ZnB4Sn (Pmmm)

The starting structure is that of AlB2 (P6/mmm), with Al replaced by equal parts of Zn and Sn in one ordered arrangement.

We optimised the atoms and lattice with plane-wave PBEsol in GPAW, keeping the symmetry. For comparison we relaxed it with the machine-learned potential PET-MAD-S 1.6, r2SCAN (VASP) and optB88-vdW (VASP).

Computing times, on virtual CPUs of a shared server
Method | k-points | One run
PBEsol (GPAW) | 11×9×7 | 1.7 min on 2 CPUs
optB88-vdW (VASP) | 11×9×7 | not given
r2SCAN (VASP) | 11×9×7 | not given
PET-MAD-S 1.6 | n/a | under 1 s on 1 CPU
One run is the wall time to compute the 6-atom cell from scratch, at fixed geometry with those k-points, plus any analysis of its bands, orbitals and charges, which differs between methods.

A machine-learned potential finds that this structure, once disturbed, distorts and gains at least 25 meV per atom. The density of states is a broadened average over interpolated bands, and can be 20% or more from the value at the Fermi level itself.

The crystal is orthorhombic (Pmmm). Its primitive cell in POSCAR format:
ZnB4Sn
1.0
3.0919 0 0
0 3.7687 0
0 0 5.3645
B Zn Sn
4 1 1
Direct
0.5 0.5 0.8272
0 0.5 0.6617
0 0.5 0.3383
0.5 0.5 0.1728
0.5 0 0.5
0 0 0

Property | PBEsol | PET-MAD-S 1.6 | r2SCAN | optB88-vdW
Formation energy (eV/atom) | 0.475 | 0.512 | n/a | 0.495
Volume per atom (Å³) | 10.42 | 10.95 | 10.64 | 10.98
Density of states at E_F (states/eV per atom) | 0.22 | n/a | 0.20 | 0.25

It has no band gap in PBEsol.

At 0 K, PET-MAD-S 1.6 finds it unstable, with imaginary vibration at the zone centre (down to 54i cm⁻¹). In PBEsol it is unstable against its elements.